Relaxed structures: GaAl2N3

In GaAl2N3, every Ga atom was replaced by Sc or Y. Each began in the structure of GaAl2N3, and the atoms and the lattice relaxed within its symmetry.

GaAl2N3 (P3m1), relaxed in revPBE (Quantum ESPRESSO):
{"group": "P3m1", "cell": {"a": 3.159, "c": 7.742}, "sites": [["Al", "1a", 0, 0, 0.997], ["Al", "1c", "2/3", "1/3", 0.6693], ["Ga", "1b", "1/3", "2/3", 0.3336], ["N", "1a", 0, 0, 0.2429], ["N", "1b", "1/3", "2/3", 0.5904], ["N", "1c", "2/3", "1/3", 0.9167]]}

GaAl2N3 (P3m1), relaxed in SCAN (VASP):
{"group": "P3m1", "cell": {"a": 3.116, "c": 7.642}, "sites": [["Al", "1a", 0, 0, 0.9968], ["Al", "1c", "2/3", "1/3", 0.6692], ["Ga", "1b", "1/3", "2/3", 0.3344], ["N", "1a", 0, 0, 0.2429], ["N", "1b", "1/3", "2/3", 0.5903], ["N", "1c", "2/3", "1/3", 0.9164]]}

ScAl2N3 (P3m1), relaxed in revPBE (Quantum ESPRESSO):
{"group": "P3m1", "cell": {"a": 3.228, "c": 8.031}, "sites": [["Al", "1a", 0, 0, 0.9919], ["Al", "1c", "2/3", "1/3", 0.6777], ["N", "1a", 0, 0, 0.2297], ["N", "1b", "1/3", "2/3", 0.6012], ["N", "1c", "2/3", "1/3", 0.9167], ["Sc", "1b", "1/3", "2/3", 0.3327]]}

ScAl2N3 (P3m1), relaxed in SCAN (VASP):
{"group": "P3m1", "cell": {"a": 3.19, "c": 7.96}, "sites": [["Al", "1a", 0, 0, 0.9916], ["Al", "1c", "2/3", "1/3", 0.678], ["N", "1a", 0, 0, 0.2283], ["N", "1b", "1/3", "2/3", 0.6024], ["N", "1c", "2/3", "1/3", 0.9161], ["Sc", "1b", "1/3", "2/3", 0.3337]]}

YAl2N3 (P3m1), unstable to distortion according to a learned potential, relaxed in revPBE (Quantum ESPRESSO):
{"group": "P3m1", "cell": {"a": 3.31, "c": 8.345}, "sites": [["Al", "1a", 0, 0, 0.986], ["Al", "1c", "2/3", "1/3", 0.6865], ["N", "1a", 0, 0, 0.2139], ["N", "1b", "1/3", "2/3", 0.6142], ["N", "1c", "2/3", "1/3", 0.9163], ["Y", "1b", "1/3", "2/3", 0.3331]]}

YAl2N3 (P3m1), unstable to distortion according to a learned potential, relaxed in SCAN (VASP):
{"group": "P3m1", "cell": {"a": 3.266, "c": 8.27}, "sites": [["Al", "1a", 0, 0, 0.9857], ["Al", "1c", "2/3", "1/3", 0.6872], ["N", "1a", 0, 0, 0.2123], ["N", "1b", "1/3", "2/3", 0.6151], ["N", "1c", "2/3", "1/3", 0.9161], ["Y", "1b", "1/3", "2/3", 0.3335]]}

ScAl2N3 (P3m1), held on the lattice of GaAl2N3, relaxed in revPBE (Quantum ESPRESSO):
{"group": "P3m1", "cell": {"a": 3.16, "c": 7.742}, "sites": [["Al", "1a", 0, 0, 0.9905], ["Al", "1c", "2/3", "1/3", 0.6765], ["N", "1a", 0, 0, 0.23], ["N", "1b", "1/3", "2/3", 0.6024], ["N", "1c", "2/3", "1/3", 0.9174], ["Sc", "1b", "1/3", "2/3", 0.3332]]}

ScAl2N3 (P3m1), held on the lattice of GaAl2N3, relaxed in SCAN (VASP):
{"group": "P3m1", "cell": {"a": 3.116, "c": 7.642}, "sites": [["Al", "1a", 0, 0, 0.9899], ["Al", "1c", "2/3", "1/3", 0.677], ["N", "1a", 0, 0, 0.2284], ["N", "1b", "1/3", "2/3", 0.6039], ["N", "1c", "2/3", "1/3", 0.9174], ["Sc", "1b", "1/3", "2/3", 0.3334]]}
